Crystal record: CaZrO2Se (P4/mmm)

CaZrO2Se was modelled from BaTiO2S (P4/mmm; itself made from BaTiO3 by substitution) by replacing Ti by Zr, then replacing S by Se, then replacing Ba by Ca.

Method
The geometry is from PBEsol (GPAW, 800 eV cutoff) under symmetry constraints. Single-point runs followed with G0W0@LDA (ABINIT). Values from the machine-learned potential MACE-MPA-0 and SCAN (VASP) follow a separate relaxation.

Computing times, on virtual CPUs of a shared server
Method | k-points | One run
PBEsol (GPAW) | 6×6×5 | 50 s on 2 CPUs
SCAN (VASP) | 6×6×5 | not given
HSE06 (VASP) | 4×4×3 | not given
G0W0@LDA (ABINIT) | 3×3×2 | not given
MACE-MPA-0 | n/a | under 1 s on 1 CPU
One run is the wall time to compute the 5-atom cell from scratch, at fixed geometry with those k-points, plus any analysis of its bands, orbitals and charges, which differs between methods.

A machine-learned potential finds that this structure, once disturbed, distorts and gains at least 285 meV per atom. The G0W0@LDA k-mesh misses a band edge, which was reached by a step of 0.39 eV along the PBEsol bands.

Structure
Tetragonal, P4/mmm (No. 123), with a = 4.085 Å, c = 5.410 Å
O 2f (0, 1/2, 0)
Se 1b (0, 0, 1/2)
Zr 1a (0, 0, 0)
Ca 1d (1/2, 1/2, 1/2)

Ca has 4 Se at 2.89 Å; Zr has 4 O at 2.04 and 2 Se at 2.71 Å.

Properties
Band gap (eV): PBEsol gives 1.82, G0W0@LDA gives 3.15, SCAN gives 2.33
Formation energy (eV/atom): PBEsol gives −2.539, MACE-MPA-0 gives −2.523, SCAN gives −2.792
Volume per atom (Å³): PBEsol gives 18.06, MACE-MPA-0 gives 19.10, SCAN gives 18.40
Bulk modulus (GPa): PBEsol gives 110, MACE-MPA-0 gives 98
Harmonic-mean electron mass (m_e): PBEsol gives 0.433
Shear modulus (GPa): PBEsol gives 59, MACE-MPA-0 gives 48

In PBEsol the gap is indirect; the valence edge is mainly O p; the conduction edge is mainly Zr d.

Stability
At 0 K, PBEsol finds it unstable, with imaginary vibration at the zone centre (down to 226i cm⁻¹).